Relaxed structures: Pb3SnS2Se2

Hydrostatic pressure was applied to Pb3SnS2Se2. The atoms and the lattice relaxed at each pressure.

Pb3SnS2Se2 (Cmmm), relaxed in LDA (GPAW):
{"group": "Cmmm", "cell": {"a": 8.348, "b": 11.812, "c": 4.166}, "sites": [["Pb", "2c", 0, 0.5, 0.5], ["Pb", "4e", 0.25, 0.25, 0], ["S", "4j", 0, 0.247, 0.5], ["Se", "4g", 0.2444, 0, 0], ["Sn", "2d", 0, 0, 0.5]]}

Pb3SnS2Se2 (Cmmm), relaxed in optPBE-vdW (VASP):
{"group": "Cmmm", "cell": {"a": 8.636, "b": 12.231, "c": 4.317}, "sites": [["Pb", "2c", 0, 0.5, 0.5], ["Pb", "4e", 0.25, 0.25, 0], ["S", "4j", 0, 0.2477, 0.5], ["Se", "4g", 0.2452, 0, 0], ["Sn", "2d", 0, 0, 0.5]]}

Pb3SnS2Se2 (Cmmm), relaxed in r2SCAN+SOC (our DFT code):
{"group": "Cmmm", "cell": {"a": 8.522, "b": 12.064, "c": 4.258}, "sites": [["Pb", "2c", 0, 0.5, 0.5], ["Pb", "4e", 0.25, 0.25, 0], ["S", "4j", 0, 0.2462, 0.5], ["Se", "4g", 0.2438, 0, 0], ["Sn", "2d", 0, 0, 0.5]]}

Pb3SnS2Se2 (Cmmm), relaxed in HSE06 (our DFT code):
{"group": "Cmmm", "cell": {"a": 8.535, "b": 12.09, "c": 4.266}, "sites": [["Pb", "2c", 0, 0.5, 0.5], ["Pb", "4e", 0.25, 0.25, 0], ["S", "4j", 0, 0.2474, 0.5], ["Se", "4g", 0.2449, 0, 0], ["Sn", "2d", 0, 0, 0.5]]}

Pb3SnS2Se2 (Cmmm), relaxed in HISS+SOC (our DFT code):
{"group": "Cmmm", "cell": {"a": 8.481, "b": 11.994, "c": 4.23}, "sites": [["Pb", "2c", 0, 0.5, 0.5], ["Pb", "4e", 0.25, 0.25, 0], ["S", "4j", 0, 0.2461, 0.5], ["Se", "4g", 0.2442, 0, 0], ["Sn", "2d", 0, 0, 0.5]]}

Pb3SnS2Se2 (Cmmm), at 2 GPa, relaxed in r2SCAN (our DFT code):
{"group": "Cmmm", "cell": {"a": 8.437, "b": 11.955, "c": 4.219}, "sites": [["Pb", "2c", 0, 0.5, 0.5], ["Pb", "4e", 0.25, 0.25, 0], ["S", "4j", 0, 0.2469, 0.5], ["Se", "4g", 0.2442, 0, 0], ["Sn", "2d", 0, 0, 0.5]]}

Pb3SnS2Se2 (Cmmm), at 2 GPa, relaxed in PBEsol (our DFT code):
{"group": "Cmmm", "cell": {"a": 8.345, "b": 11.816, "c": 4.168}, "sites": [["Pb", "2c", 0, 0.5, 0.5], ["Pb", "4e", 0.25, 0.25, 0], ["S", "4j", 0, 0.2467, 0.5], ["Se", "4g", 0.2441, 0, 0], ["Sn", "2d", 0, 0, 0.5]]}

Pb3SnS2Se2 (Cmmm), at 2 GPa, relaxed in LDA (GPAW):
{"group": "Cmmm", "cell": {"a": 8.261, "b": 11.687, "c": 4.124}, "sites": [["Pb", "2c", 0, 0.5, 0.5], ["Pb", "4e", 0.25, 0.25, 0], ["S", "4j", 0, 0.2469, 0.5], ["Se", "4g", 0.2442, 0, 0], ["Sn", "2d", 0, 0, 0.5]]}

Pb3SnS2Se2 (Cmmm), at 2 GPa, relaxed in optPBE-vdW (VASP):
{"group": "Cmmm", "cell": {"a": 8.523, "b": 12.074, "c": 4.26}, "sites": [["Pb", "2c", 0, 0.5, 0.5], ["Pb", "4e", 0.25, 0.25, 0], ["S", "4j", 0, 0.2473, 0.5], ["Se", "4g", 0.2448, 0, 0], ["Sn", "2d", 0, 0, 0.5]]}

Pb3SnS2Se2 (Cmmm), at 2 GPa, relaxed in r2SCAN+SOC (our DFT code):
{"group": "Cmmm", "cell": {"a": 8.426, "b": 11.926, "c": 4.209}, "sites": [["Pb", "2c", 0, 0.5, 0.5], ["Pb", "4e", 0.25, 0.25, 0], ["S", "4j", 0, 0.2461, 0.5], ["Se", "4g", 0.2436, 0, 0], ["Sn", "2d", 0, 0, 0.5]]}

Pb3SnS2Se2 (Cmmm), at 2 GPa, relaxed in HSE06 (our DFT code):
{"group": "Cmmm", "cell": {"a": 8.397, "b": 11.952, "c": 4.241}, "sites": [["Pb", "2c", 0, 0.5, 0.5], ["Pb", "4e", 0.25, 0.25, 0], ["S", "4j", 0, 0.2472, 0.5], ["Se", "4g", 0.2444, 0, 0], ["Sn", "2d", 0, 0, 0.5]]}

Pb3SnS2Se2 (Cmmm), at 2 GPa, relaxed in HISS+SOC (our DFT code):
{"group": "Cmmm", "cell": {"a": 8.399, "b": 11.875, "c": 4.196}, "sites": [["Pb", "2c", 0, 0.5, 0.5], ["Pb", "4e", 0.25, 0.25, 0], ["S", "4j", 0, 0.2464, 0.5], ["Se", "4g", 0.2441, 0, 0], ["Sn", "2d", 0, 0, 0.5]]}

Pb3SnS2Se2 (Cmmm), at 4 GPa, relaxed in r2SCAN (our DFT code):
{"group": "Cmmm", "cell": {"a": 8.358, "b": 11.836, "c": 4.175}, "sites": [["Pb", "2c", 0, 0.5, 0.5], ["Pb", "4e", 0.25, 0.25, 0], ["S", "4j", 0, 0.2467, 0.5], ["Se", "4g", 0.244, 0, 0], ["Sn", "2d", 0, 0, 0.5]]}

Pb3SnS2Se2 (Cmmm), at 4 GPa, relaxed in PBEsol (our DFT code):
{"group": "Cmmm", "cell": {"a": 8.277, "b": 11.694, "c": 4.121}, "sites": [["Pb", "2c", 0, 0.5, 0.5], ["Pb", "4e", 0.25, 0.25, 0], ["S", "4j", 0, 0.2467, 0.5], ["Se", "4g", 0.2439, 0, 0], ["Sn", "2d", 0, 0, 0.5]]}

Pb3SnS2Se2 (Cmmm), at 4 GPa, relaxed in LDA (GPAW):
{"group": "Cmmm", "cell": {"a": 8.187, "b": 11.582, "c": 4.087}, "sites": [["Pb", "2c", 0, 0.5, 0.5], ["Pb", "4e", 0.25, 0.25, 0], ["S", "4j", 0, 0.2468, 0.5], ["Se", "4g", 0.2441, 0, 0], ["Sn", "2d", 0, 0, 0.5]]}

Pb3SnS2Se2 (Cmmm), at 4 GPa, relaxed in optPBE-vdW (VASP):
{"group": "Cmmm", "cell": {"a": 8.434, "b": 11.944, "c": 4.213}, "sites": [["Pb", "2c", 0, 0.5, 0.5], ["Pb", "4e", 0.25, 0.25, 0], ["S", "4j", 0, 0.2471, 0.5], ["Se", "4g", 0.2446, 0, 0], ["Sn", "2d", 0, 0, 0.5]]}

Pb3SnS2Se2 (Cmmm), at 4 GPa, relaxed in r2SCAN+SOC (our DFT code):
{"group": "Cmmm", "cell": {"a": 8.345, "b": 11.806, "c": 4.166}, "sites": [["Pb", "2c", 0, 0.5, 0.5], ["Pb", "4e", 0.25, 0.25, 0], ["S", "4j", 0, 0.2459, 0.5], ["Se", "4g", 0.2433, 0, 0], ["Sn", "2d", 0, 0, 0.5]]}

Pb3SnS2Se2 (Cmmm), at 4 GPa, relaxed in HSE06 (our DFT code):
{"group": "Cmmm", "cell": {"a": 8.346, "b": 11.82, "c": 4.17}, "sites": [["Pb", "2c", 0, 0.5, 0.5], ["Pb", "4e", 0.25, 0.25, 0], ["S", "4j", 0, 0.2468, 0.5], ["Se", "4g", 0.2442, 0, 0], ["Sn", "2d", 0, 0, 0.5]]}

Pb3SnS2Se2 (Cmmm), at 4 GPa, relaxed in HISS+SOC (our DFT code):
{"group": "Cmmm", "cell": {"a": 8.319, "b": 11.762, "c": 4.155}, "sites": [["Pb", "2c", 0, 0.5, 0.5], ["Pb", "4e", 0.25, 0.25, 0], ["S", "4j", 0, 0.2462, 0.5], ["Se", "4g", 0.2439, 0, 0], ["Sn", "2d", 0, 0, 0.5]]}

Pb3SnS2Se2 (Cmmm), at 6 GPa, relaxed in r2SCAN (our DFT code):
{"group": "Cmmm", "cell": {"a": 8.285, "b": 11.73, "c": 4.138}, "sites": [["Pb", "2c", 0, 0.5, 0.5], ["Pb", "4e", 0.25, 0.25, 0], ["S", "4j", 0, 0.2466, 0.5], ["Se", "4g", 0.2438, 0, 0], ["Sn", "2d", 0, 0, 0.5]]}

Pb3SnS2Se2 (Cmmm), at 6 GPa, relaxed in PBEsol (our DFT code):
{"group": "Cmmm", "cell": {"a": 8.195, "b": 11.592, "c": 4.09}, "sites": [["Pb", "2c", 0, 0.5, 0.5], ["Pb", "4e", 0.25, 0.25, 0], ["S", "4j", 0, 0.2466, 0.5], ["Se", "4g", 0.2438, 0, 0], ["Sn", "2d", 0, 0, 0.5]]}

Pb3SnS2Se2 (Cmmm), at 6 GPa, relaxed in LDA (GPAW):
{"group": "Cmmm", "cell": {"a": 8.123, "b": 11.489, "c": 4.054}, "sites": [["Pb", "2c", 0, 0.5, 0.5], ["Pb", "4e", 0.25, 0.25, 0], ["S", "4j", 0, 0.2466, 0.5], ["Se", "4g", 0.2439, 0, 0], ["Sn", "2d", 0, 0, 0.5]]}

Pb3SnS2Se2 (Cmmm), at 6 GPa, relaxed in optPBE-vdW (VASP):
{"group": "Cmmm", "cell": {"a": 8.355, "b": 11.83, "c": 4.173}, "sites": [["Pb", "2c", 0, 0.5, 0.5], ["Pb", "4e", 0.25, 0.25, 0], ["S", "4j", 0, 0.247, 0.5], ["Se", "4g", 0.2444, 0, 0], ["Sn", "2d", 0, 0, 0.5]]}

Pb3SnS2Se2 (Cmmm), at 6 GPa, relaxed in r2SCAN+SOC (our DFT code):
{"group": "Cmmm", "cell": {"a": 8.283, "b": 11.694, "c": 4.12}, "sites": [["Pb", "2c", 0, 0.5, 0.5], ["Pb", "4e", 0.25, 0.25, 0], ["S", "4j", 0, 0.2459, 0.5], ["Se", "4g", 0.2431, 0, 0], ["Sn", "2d", 0, 0, 0.5]]}

Pb3SnS2Se2 (Cmmm), at 6 GPa, relaxed in HSE06 (our DFT code):
{"group": "Cmmm", "cell": {"a": 8.274, "b": 11.714, "c": 4.132}, "sites": [["Pb", "2c", 0, 0.5, 0.5], ["Pb", "4e", 0.25, 0.25, 0], ["S", "4j", 0, 0.2466, 0.5], ["Se", "4g", 0.244, 0, 0], ["Sn", "2d", 0, 0, 0.5]]}

Pb3SnS2Se2 (Cmmm), at 6 GPa, relaxed in HISS+SOC (our DFT code):
{"group": "Cmmm", "cell": {"a": 8.253, "b": 11.661, "c": 4.117}, "sites": [["Pb", "2c", 0, 0.5, 0.5], ["Pb", "4e", 0.25, 0.25, 0], ["S", "4j", 0, 0.246, 0.5], ["Se", "4g", 0.2436, 0, 0], ["Sn", "2d", 0, 0, 0.5]]}
